Computed properties of Ba2YLuAu2Te6 (C2/m)

Ba2YLuAu2Te6 was derived from BaScAuTe3 (Cmcm) by replacing 50% of the Sc by Lu in an ordered pattern, then replacing Sc by Y.

How was it computed?
We optimised the atoms and lattice with plane-wave PBEsol in our DFT code, keeping the symmetry. We then ran the hybrid HSE06 (VASP) and the hybrid HISS+SOC (our DFT code) on the result.

Computing times, on virtual CPUs of a shared AMD EPYC server
Method | k-points | One run
PBEsol (our DFT code) | 6×6×2 | 85 s on 1 CPU
r2SCAN (VASP) | 6×6×2 | not given
HSE06 (VASP) | 3×3×1 | not given
HISS+SOC (our DFT code) | 5×5×2 | 4.3 min on 16 CPUs
One run is the wall time to compute the 12-atom cell from scratch, at fixed geometry with those k-points, plus any analysis of its bands, orbitals and charges, which differs between methods. Semilocal runs correct the energies, forces and stresses of HISS+SOC (our DFT code) for a coarse k-mesh, and a single run's time leaves them out.

HISS is a doubly range-separated hybrid on PBE, with exact exchange only at middle range.

What does the calculation predict?
Property | PBEsol | HSE06 | HISS+SOC
Band gap (eV) | 0.46 | 1.13 | 1.09
Formation energy (eV/atom) | −1.220 | n/a | n/a
Volume per atom (Å³) | 30.30 | n/a | n/a
Harmonic-mean electron mass (m_e) | 0.579 | n/a | 0.630
Harmonic-mean hole mass (m_e) | 0.24 | n/a | 0.25

In PBEsol the gap is indirect; the valence edge is mainly Te p. The machine-learned potential PET-OMat-S disagrees on the volume per atom, giving 32.52 Å³.

What is known of its stability?
At 0 K, PBEsol finds a vibration that is very soft or unstable.

Where are the atoms?
The crystal is monoclinic (C2/m). Its primitive cell in fractional coordinates:
a, b, c = 7.687, 7.687, 11.235 Å; α, β, γ = 89.16°, 90.84°, 146.79°
Lu 0 0 0
Y 0 0 0.5
Te 0.0796 0.9204 0.2485
Te 0.9204 0.0796 0.7515
Te 0.6439 0.3561 0.5496
Te 0.3561 0.6439 0.4504
Te 0.3627 0.6373 0.0474
Te 0.6373 0.3627 0.9526
Ba 0.7593 0.2407 0.2443
Ba 0.2407 0.7593 0.7557
Au 0.4648 0.5352 0.2573
Au 0.5352 0.4648 0.7427

Y has 6 Te at 3.08 to 3.10 Å; Lu has 6 Te at 3.01 to 3.04 Å.